Relaxed structures: GeSi4C5

In GeSi4C5, one Ge atom in 4 was replaced by Al, Ga or Sn. All runs used one cell of 40 atoms, in which the atoms and the lattice relaxed.

GeSi4C5 (C2), relaxed in r2SCAN:
{"group": "C2", "cell": {"a": 9.93, "b": 4.465, "c": 7.027, "beta": 134.65}, "sites": [["C", "2b", 0, 0.8188, 0.5], ["C", "4c", 0.1817, 0.005, 0.7507], ["C", "4c", 0.2308, 0.7086, 0.3256], ["Ge", "2a", 0, 0.922, 0], ["Si", "4c", 0.112, 0.5331, 0.4257], ["Si", "4c", 0.1347, 0.2579, 0.9262]]}

GeSi4C5 (C2), relaxed in PBEsol:
{"group": "C2", "cell": {"a": 9.883, "b": 4.456, "c": 7.013, "beta": 134.64}, "sites": [["C", "2b", 0, 0.8225, 0.5], ["C", "4c", 0.1802, 0.005, 0.7469], ["C", "4c", 0.2329, 0.7064, 0.3272], ["Ge", "2a", 0, 0.9179, 0], ["Si", "4c", 0.1118, 0.5345, 0.4264], ["Si", "4c", 0.1373, 0.2589, 0.9291]]}

GeSi4C5 (C2), relaxed in HSE06:
{"group": "C2", "cell": {"a": 9.891, "b": 4.453, "c": 7.002, "beta": 134.65}, "sites": [["C", "2b", 0, 0.8208, 0.5], ["C", "4c", 0.1811, 0.005, 0.7496], ["C", "4c", 0.2315, 0.7076, 0.3257], ["Ge", "2a", 0, 0.9191, 0], ["Si", "4c", 0.1122, 0.5342, 0.4266], ["Si", "4c", 0.1354, 0.2583, 0.9269]]}

Al substituting for Ge in GeSi4C5 (C2), 1 in 4, relaxed in r2SCAN:
{"group": "C2", "cell": {"a": 14.09, "b": 8.893, "c": 9.952, "beta": 134.66}, "sites": [["Al", "2a", 0, 0.0514, 0], ["C", "4c", 0.1244, 0.4968, 0.8189], ["C", "4c", 0.1258, 0.2478, 0.3194], ["C", "4c", 0.127, 0.9961, 0.8185], ["C", "4c", 0.1274, 0.7467, 0.3206], ["C", "4c", 0.1621, 0.3959, 0.7304], ["C", "4c", 0.1633, 0.6461, 0.2311], ["C", "4c", 0.1636, 0.895, 0.7305], ["C", "4c", 0.1663, 0.1463, 0.2364], ["C", "4c", 0.2499, 0.5895, 0.0004], ["C", "4c", 0.25, 0.3409, 0.501], ["Ge", "2a", 0, 0.5393, 0], ["Ge", "2b", 0, 0.2869, 0.5], ["Ge", "2b", 0, 0.7882, 0.5], ["Si", "4c", 0.0345, 0.8721, 0.8637], ["Si", "4c", 0.036, 0.6211, 0.3631], ["Si", "4c", 0.0362, 0.1195, 0.3628], ["Si", "4c", 0.0363, 0.3701, 0.8649], ["Si", "4c", 0.2119, 0.2309, 0.1125], ["Si", "4c", 0.2121, 0.7348, 0.1108], ["Si", "4c", 0.2124, 0.9827, 0.6105], ["Si", "4c", 0.2133, 0.4848, 0.6135]]}

Al substituting for Ge in GeSi4C5 (C2), 1 in 4, relaxed in PBEsol:
{"group": "C2", "cell": {"a": 14.068, "b": 8.87, "c": 9.901, "beta": 134.63}, "sites": [["Al", "2a", 0, 0.0543, 0], ["C", "4c", 0.1263, 0.4967, 0.8204], ["C", "4c", 0.1281, 0.248, 0.3212], ["C", "4c", 0.1292, 0.996, 0.8201], ["C", "4c", 0.1294, 0.747, 0.3219], ["C", "4c", 0.1629, 0.3968, 0.7324], ["C", "4c", 0.1642, 0.6472, 0.233], ["C", "4c", 0.1646, 0.8958, 0.7326], ["C", "4c", 0.1678, 0.1473, 0.2392], ["C", "4c", 0.2497, 0.5876, 0.0003], ["C", "4c", 0.25, 0.8393, 0.4989], ["Ge", "2a", 0, 0.5413, 0], ["Ge", "2b", 0, 0.2884, 0.5], ["Ge", "2b", 0, 0.79, 0.5], ["Si", "4c", 0.0331, 0.872, 0.8612], ["Si", "4c", 0.0345, 0.6208, 0.36], ["Si", "4c", 0.0346, 0.1189, 0.3594], ["Si", "4c", 0.0347, 0.3694, 0.8621], ["Si", "4c", 0.2122, 0.2299, 0.1122], ["Si", "4c", 0.2124, 0.7342, 0.1105], ["Si", "4c", 0.2126, 0.9821, 0.61], ["Si", "4c", 0.2133, 0.484, 0.613]]}

Al substituting for Ge in GeSi4C5 (C2), 1 in 4, relaxed in HSE06:
{"group": "C2", "cell": {"a": 14.019, "b": 8.878, "c": 9.907, "beta": 134.62}, "sites": [["Al", "2a", 0, 0.0524, 0], ["C", "4c", 0.1254, 0.4969, 0.82], ["C", "4c", 0.1263, 0.2481, 0.3203], ["C", "4c", 0.1267, 0.9963, 0.8188], ["C", "4c", 0.1285, 0.747, 0.3215], ["C", "4c", 0.1625, 0.3965, 0.7314], ["C", "4c", 0.1635, 0.8955, 0.7313], ["C", "4c", 0.1637, 0.6463, 0.2321], ["C", "4c", 0.1664, 0.1468, 0.2377], ["C", "4c", 0.2497, 0.3399, 0.5006], ["C", "4c", 0.2498, 0.0885, 0.9995], ["Ge", "2a", 0, 0.541, 0], ["Ge", "2b", 0, 0.2893, 0.5], ["Ge", "2b", 0, 0.7897, 0.5], ["Si", "4c", 0.034, 0.8706, 0.8629], ["Si", "4c", 0.0354, 0.621, 0.3621], ["Si", "4c", 0.0361, 0.37, 0.8644], ["Si", "4c", 0.0361, 0.1198, 0.363], ["Si", "4c", 0.2125, 0.2304, 0.1129], ["Si", "4c", 0.2128, 0.7338, 0.1112], ["Si", "4c", 0.2128, 0.9821, 0.6109], ["Si", "4c", 0.2142, 0.4843, 0.614]]}

Ga substituting for Ge in GeSi4C5 (C2), 1 in 4, relaxed in r2SCAN:
{"group": "C2", "cell": {"a": 14.087, "b": 8.887, "c": 9.95, "beta": 134.64}, "sites": [["C", "4c", 0.1244, 0.497, 0.8188], ["C", "4c", 0.1254, 0.2476, 0.3187], ["C", "4c", 0.1266, 0.9961, 0.8183], ["C", "4c", 0.1272, 0.7475, 0.3204], ["C", "4c", 0.1622, 0.3962, 0.7302], ["C", "4c", 0.1632, 0.6467, 0.2308], ["C", "4c", 0.1635, 0.8951, 0.7303], ["C", "4c", 0.1661, 0.1462, 0.2364], ["C", "4c", 0.2498, 0.3411, 0.5004], ["C", "4c", 0.2499, 0.0898, 0.9997], ["Ga", "2a", 0, 0.0417, 0], ["Ge", "2a", 0, 0.5399, 0], ["Ge", "2b", 0, 0.2872, 0.5], ["Ge", "2b", 0, 0.7886, 0.5], ["Si", "4c", 0.0352, 0.8721, 0.8634], ["Si", "4c", 0.0357, 0.6215, 0.3627], ["Si", "4c", 0.0364, 0.12, 0.363], ["Si", "4c", 0.0365, 0.3703, 0.8654], ["Si", "4c", 0.211, 0.2309, 0.1118], ["Si", "4c", 0.2124, 0.7348, 0.111], ["Si", "4c", 0.2126, 0.9832, 0.6109], ["Si", "4c", 0.2129, 0.485, 0.6126]]}

Ga substituting for Ge in GeSi4C5 (C2), 1 in 4, relaxed in PBEsol:
{"group": "C2", "cell": {"a": 14.058, "b": 8.869, "c": 9.899, "beta": 134.62}, "sites": [["C", "4c", 0.1264, 0.4971, 0.8203], ["C", "4c", 0.1273, 0.2478, 0.3202], ["C", "4c", 0.1287, 0.9962, 0.82], ["C", "4c", 0.1293, 0.7477, 0.3219], ["C", "4c", 0.163, 0.3972, 0.7323], ["C", "4c", 0.1641, 0.6478, 0.2329], ["C", "4c", 0.1644, 0.896, 0.7325], ["C", "4c", 0.1668, 0.147, 0.2383], ["C", "4c", 0.2497, 0.3393, 0.5002], ["C", "4c", 0.25, 0.088, 0.9998], ["Ga", "2a", 0, 0.044, 0], ["Ge", "2a", 0, 0.542, 0], ["Ge", "2b", 0, 0.289, 0.5], ["Ge", "2b", 0, 0.7906, 0.5], ["Si", "4c", 0.0336, 0.8716, 0.8608], ["Si", "4c", 0.0342, 0.6211, 0.3598], ["Si", "4c", 0.0348, 0.1194, 0.36], ["Si", "4c", 0.035, 0.37, 0.8627], ["Si", "4c", 0.2112, 0.2302, 0.1114], ["Si", "4c", 0.2127, 0.7341, 0.1106], ["Si", "4c", 0.2127, 0.9825, 0.6106], ["Si", "4c", 0.213, 0.4843, 0.6122]]}

Sn substituting for Ge in GeSi4C5 (C2), 1 in 4, relaxed in r2SCAN:
{"group": "C2", "cell": {"a": 14.106, "b": 8.964, "c": 9.987, "beta": 134.59}, "sites": [["C", "4c", 0.1238, 0.9976, 0.8149], ["C", "4c", 0.126, 0.745, 0.3216], ["C", "4c", 0.1266, 0.4967, 0.8215], ["C", "4c", 0.1274, 0.25, 0.3221], ["C", "4c", 0.1625, 0.646, 0.2307], ["C", "4c", 0.1627, 0.8973, 0.7289], ["C", "4c", 0.1639, 0.3955, 0.7331], ["C", "4c", 0.174, 0.1516, 0.2456], ["C", "4c", 0.2485, 0.0895, 0.9978], ["C", "4c", 0.2494, 0.8423, 0.4975], ["Ge", "2a", 0, 0.5397, 0], ["Ge", "2b", 0, 0.29, 0.5], ["Ge", "2b", 0, 0.7887, 0.5], ["Si", "4c", 0.0351, 0.6187, 0.3637], ["Si", "4c", 0.0366, 0.371, 0.8657], ["Si", "4c", 0.0374, 0.8629, 0.8555], ["Si", "4c", 0.0377, 0.1222, 0.3662], ["Si", "4c", 0.2101, 0.4837, 0.6099], ["Si", "4c", 0.2129, 0.7326, 0.1114], ["Si", "4c", 0.213, 0.9846, 0.6112], ["Si", "4c", 0.2141, 0.2351, 0.1144], ["Sn", "2a", 0, 0.0372, 0]]}

Sn substituting for Ge in GeSi4C5 (C2), 1 in 4, relaxed in PBEsol:
{"group": "C2", "cell": {"a": 14.076, "b": 8.942, "c": 9.934, "beta": 134.57}, "sites": [["C", "4c", 0.1259, 0.9982, 0.8164], ["C", "4c", 0.1281, 0.745, 0.3233], ["C", "4c", 0.1286, 0.4967, 0.8231], ["C", "4c", 0.1292, 0.25, 0.3232], ["C", "4c", 0.1633, 0.6473, 0.2328], ["C", "4c", 0.1635, 0.8985, 0.7308], ["C", "4c", 0.1648, 0.3965, 0.7353], ["C", "4c", 0.1747, 0.1524, 0.2473], ["C", "4c", 0.2486, 0.0878, 0.9978], ["C", "4c", 0.2494, 0.8404, 0.4975], ["Ge", "2a", 0, 0.5417, 0], ["Ge", "2b", 0, 0.2921, 0.5], ["Ge", "2b", 0, 0.7907, 0.5], ["Si", "4c", 0.0336, 0.618, 0.3611], ["Si", "4c", 0.0351, 0.3705, 0.8631], ["Si", "4c", 0.0359, 0.8623, 0.8519], ["Si", "4c", 0.0362, 0.1219, 0.3632], ["Si", "4c", 0.2103, 0.4829, 0.6098], ["Si", "4c", 0.213, 0.7321, 0.1111], ["Si", "4c", 0.2133, 0.984, 0.6108], ["Si", "4c", 0.2145, 0.2344, 0.114], ["Sn", "2a", 0, 0.0379, 0]]}

Sn substituting for Ge in GeSi4C5 (C2), 1 in 4, relaxed in HSE06:
{"group": "C2", "cell": {"a": 14.051, "b": 8.939, "c": 9.945, "beta": 134.58}, "sites": [["C", "4c", 0.1244, 0.9978, 0.8155], ["C", "4c", 0.1264, 0.745, 0.3221], ["C", "4c", 0.1271, 0.4967, 0.822], ["C", "4c", 0.1278, 0.25, 0.3224], ["C", "4c", 0.1625, 0.6465, 0.2313], ["C", "4c", 0.1627, 0.8978, 0.7295], ["C", "4c", 0.1639, 0.3959, 0.7337], ["C", "4c", 0.1739, 0.152, 0.2458], ["C", "4c", 0.2486, 0.0887, 0.9979], ["C", "4c", 0.2493, 0.8412, 0.4975], ["Ge", "2a", 0, 0.541, 0], ["Ge", "2b", 0, 0.2914, 0.5], ["Ge", "2b", 0, 0.79, 0.5], ["Si", "4c", 0.0348, 0.6184, 0.3632], ["Si", "4c", 0.0363, 0.3708, 0.8651], ["Si", "4c", 0.037, 0.863, 0.8549], ["Si", "4c", 0.0374, 0.1221, 0.3654], ["Si", "4c", 0.2106, 0.4831, 0.6103], ["Si", "4c", 0.2133, 0.7321, 0.1116], ["Si", "4c", 0.2135, 0.984, 0.6114], ["Si", "4c", 0.2147, 0.2346, 0.1146], ["Sn", "2a", 0, 0.0382, 0]]}
